Relaxed structures: SiC

Biaxial strain was applied to SiC in the (0001) plane. Positive strain is tensile. The atoms and the rest of the lattice relaxed, so that the only stress is the imposed one.

SiC (R3m), +1.5% biaxial strain in the (0001) plane, relaxed in r2SCAN (VASP):
{"group": "R3m", "cell": {"a": 3.124, "c": 128.053}, "sites": [["C", "3a", 0, 0, 0.0245], ["C", "3a", 0, 0, 0.1029], ["C", "3a", 0, 0, 0.1422], ["C", "3a", 0, 0, 0.2206], ["C", "3a", 0, 0, 0.2598], ["C", "3a", 0, 0, 0.3382], ["C", "3a", 0, 0, 0.397], ["C", "3a", 0, 0, 0.4558], ["C", "3a", 0, 0, 0.5146], ["C", "3a", 0, 0, 0.5735], ["C", "3a", 0, 0, 0.6323], ["C", "3a", 0, 0, 0.7108], ["C", "3a", 0, 0, 0.75], ["C", "3a", 0, 0, 0.8284], ["C", "3a", 0, 0, 0.8676], ["C", "3a", 0, 0, 0.946], ["C", "3a", 0, 0, 0.9853], ["Si", "3a", 0, 0, 0], ["Si", "3a", 0, 0, 0.0393], ["Si", "3a", 0, 0, 0.1177], ["Si", "3a", 0, 0, 0.1569], ["Si", "3a", 0, 0, 0.2353], ["Si", "3a", 0, 0, 0.2746], ["Si", "3a", 0, 0, 0.353], ["Si", "3a", 0, 0, 0.4118], ["Si", "3a", 0, 0, 0.4706], ["Si", "3a", 0, 0, 0.5294], ["Si", "3a", 0, 0, 0.5883], ["Si", "3a", 0, 0, 0.6471], ["Si", "3a", 0, 0, 0.7255], ["Si", "3a", 0, 0, 0.7648], ["Si", "3a", 0, 0, 0.8432], ["Si", "3a", 0, 0, 0.8824], ["Si", "3a", 0, 0, 0.9608]]}

SiC (R3m), +1.5% biaxial strain in the (0001) plane, other dimensions held, relaxed in r2SCAN (VASP):
{"group": "R3m", "cell": {"a": 3.124, "c": 128.373}, "sites": [["C", "3a", 0, 0, 0.0245], ["C", "3a", 0, 0, 0.1029], ["C", "3a", 0, 0, 0.1422], ["C", "3a", 0, 0, 0.2206], ["C", "3a", 0, 0, 0.2598], ["C", "3a", 0, 0, 0.3382], ["C", "3a", 0, 0, 0.397], ["C", "3a", 0, 0, 0.4558], ["C", "3a", 0, 0, 0.5146], ["C", "3a", 0, 0, 0.5735], ["C", "3a", 0, 0, 0.6323], ["C", "3a", 0, 0, 0.7108], ["C", "3a", 0, 0, 0.75], ["C", "3a", 0, 0, 0.8284], ["C", "3a", 0, 0, 0.8676], ["C", "3a", 0, 0, 0.946], ["C", "3a", 0, 0, 0.9853], ["Si", "3a", 0, 0, 0], ["Si", "3a", 0, 0, 0.0393], ["Si", "3a", 0, 0, 0.1177], ["Si", "3a", 0, 0, 0.1569], ["Si", "3a", 0, 0, 0.2353], ["Si", "3a", 0, 0, 0.2746], ["Si", "3a", 0, 0, 0.353], ["Si", "3a", 0, 0, 0.4118], ["Si", "3a", 0, 0, 0.4706], ["Si", "3a", 0, 0, 0.5294], ["Si", "3a", 0, 0, 0.5883], ["Si", "3a", 0, 0, 0.6471], ["Si", "3a", 0, 0, 0.7255], ["Si", "3a", 0, 0, 0.7648], ["Si", "3a", 0, 0, 0.8432], ["Si", "3a", 0, 0, 0.8824], ["Si", "3a", 0, 0, 0.9608]]}
